Relaxed structures: Pt3AgZn2

One point defect at a time was put into Pt3AgZn2: Zn vacancy; Ag vacancy; Ag-on-Pt antisite (next to 4 Pt and 8 Zn). The perfect cell has 24 atoms. Its lattice was held, and the atoms relaxed.

A neutral Zn vacancy in Pt3AgZn2 (P4/mmm), 24-atom cell, relaxed in r2SCAN (VASP):
{"group": "I4mm", "cell": {"a": 5.708, "c": 21.919}, "sites": [["Ag", "2a", 0, 0, 0.4998], ["Ag", "2a", 0, 0, 0.9975], ["Ag", "4b", 0, 0.5, 0.4988], ["Pt", "8c", 0.2443, 0.2443, 0.404], ["Pt", "8c", 0.247, 0.247, 0.2516], ["Pt", "8c", 0.2499, 0.2499, 0.594], ["Zn", "2a", 0, 0, 0.1715], ["Zn", "2a", 0, 0, 0.6732], ["Zn", "2a", 0, 0, 0.8301], ["Zn", "4b", 0, 0.5, 0.1714], ["Zn", "4b", 0, 0.5, 0.3292]]}

A neutral Zn vacancy in Pt3AgZn2 (P4/mmm), 24-atom cell, relaxed in PBEsol (VASP):
{"group": "I4mm", "cell": {"a": 5.665, "c": 21.774}, "sites": [["Ag", "2a", 0, 0, 0.4997], ["Ag", "2a", 0, 0, 0.9975], ["Ag", "4b", 0, 0.5, 0.4988], ["Pt", "8c", 0.2445, 0.2445, 0.4051], ["Pt", "8c", 0.2468, 0.2468, 0.2518], ["Pt", "8c", 0.25, 0.25, 0.5929], ["Zn", "2a", 0, 0, 0.171], ["Zn", "2a", 0, 0, 0.6728], ["Zn", "2a", 0, 0, 0.8305], ["Zn", "4b", 0, 0.5, 0.171], ["Zn", "4b", 0, 0.5, 0.3297]]}

A neutral Ag vacancy in Pt3AgZn2 (P4/mmm), 24-atom cell, relaxed in r2SCAN (VASP):
{"group": "I4/mmm", "cell": {"a": 5.708, "c": 21.919}, "sites": [["Ag", "2a", 0, 0, 0], ["Ag", "4c", 0, 0.5, 0], ["Pt", "8f", 0.25, 0.25, 0.25], ["Pt", "16m", 0.2475, 0.2475, 0.4078], ["Zn", "4e", 0, 0, 0.1683], ["Zn", "4e", 0, 0, 0.3303], ["Zn", "8g", 0, 0.5, 0.1694]]}

A neutral Ag vacancy in Pt3AgZn2 (P4/mmm), 24-atom cell, relaxed in PBEsol (VASP):
{"group": "I4/mmm", "cell": {"a": 5.665, "c": 21.774}, "sites": [["Ag", "2a", 0, 0, 0], ["Ag", "4c", 0, 0.5, 0], ["Pt", "8f", 0.25, 0.25, 0.25], ["Pt", "16m", 0.2473, 0.2473, 0.409], ["Zn", "4e", 0, 0, 0.1678], ["Zn", "4e", 0, 0, 0.3307], ["Zn", "8g", 0, 0.5, 0.169]]}

A neutral Ag-on-Pt antisite (next to 4 Pt and 8 Zn) in Pt3AgZn2 (P4/mmm), 24-atom cell, relaxed in r2SCAN (VASP):
{"group": "I4/mmm", "cell": {"a": 5.708, "c": 21.919}, "sites": [["Ag", "2a", 0, 0, 0], ["Ag", "8f", 0.25, 0.25, 0.25], ["Pt", "2b", 0, 0, 0.5], ["Pt", "4c", 0, 0.5, 0], ["Pt", "4e", 0, 0, 0.1542], ["Pt", "4e", 0, 0, 0.3411], ["Pt", "8g", 0, 0.5, 0.1569], ["Zn", "16m", 0.2448, 0.2448, 0.4185]]}

A neutral Ag-on-Pt antisite (next to 4 Pt and 8 Zn) in Pt3AgZn2 (P4/mmm), 24-atom cell, relaxed in PBEsol (VASP):
{"group": "I4/mmm", "cell": {"a": 5.665, "c": 21.774}, "sites": [["Ag", "2a", 0, 0, 0], ["Ag", "8f", 0.25, 0.25, 0.25], ["Pt", "2b", 0, 0, 0.5], ["Pt", "4c", 0, 0.5, 0], ["Pt", "4e", 0, 0, 0.1557], ["Pt", "4e", 0, 0, 0.3405], ["Pt", "8g", 0, 0.5, 0.1579], ["Zn", "16m", 0.2457, 0.2457, 0.4185]]}
